Computed properties of Ti2NbTaVC5 (Cm)

This crystal was built from Ti2NbTa2C5 (Cm; itself made from TaC by substitution) by replacing 50% of the Ta by V in an ordered pattern.

VASP relaxed the cell in PBE, with PBE PAW potentials (C, Ti_sv, V_sv, Nb_sv, Ta_pv), a 520 eV cutoff, Gaussian smearing of 0.1 eV. A copy was also relaxed with the machine-learned potential PET-MAD-S 1.6.

Computing times, on virtual CPUs of a shared Intel Xeon (Granite Rapids) server
Method | k-points | One run
PBE (VASP) | 11×11×5 | not given
r2SCAN+SOC (our DFT code) | 11×11×5 | 8.4 min on 4 CPUs
PET-MAD-S 1.6 | n/a | under 1 s on 1 CPU
One run is the wall time to compute the 10-atom cell from scratch, at fixed geometry with those k-points, plus any analysis of its bands, orbitals and charges, which differs between methods.

The density of states is a broadened average over interpolated bands, and can be 20% or more from the value at the Fermi level itself. The formation energy's elemental references include diamond-cubic C.

The crystal is monoclinic (Cm). Its primitive cell in POSCAR format:
Ti2NbTaVC5
1.0
5.1147 -1.545 0.0006
5.1147 1.545 0.0006
-3.719 0 6.5825
C Ti Nb V Ta
5 2 1 1 1
Direct
0.8029 0.8029 0.7016
0.2047 0.2047 0.2957
0.6005 0.6005 0.9059
0.9947 0.9947 0.4954
0.3975 0.3975 0.1009
0.0013 0.0013 0.0004
0.3996 0.3996 0.5996
0.5986 0.5986 0.3931
0.7998 0.7998 0.2041
0.2004 0.2004 0.8035

At 0 K, PET-MAD-S 1.6 finds no imaginary vibration in a supercell of 80 atoms. Its PBE energy of mixing from Ti2NbTa2C5 and Ti2NbV2C5 in the Cm structure is +6 meV/atom.

Method | Formation energy (eV/atom) | Volume per atom (Å³) | Bulk modulus (GPa) | Density of states within 0.4 eV of E_F (states/eV per atom)
PBE | −0.726 | 10.40 | n/a | 0.38
PET-MAD-S 1.6 | −0.841 | 10.36 | 238 | n/a

It has no band gap in PBE.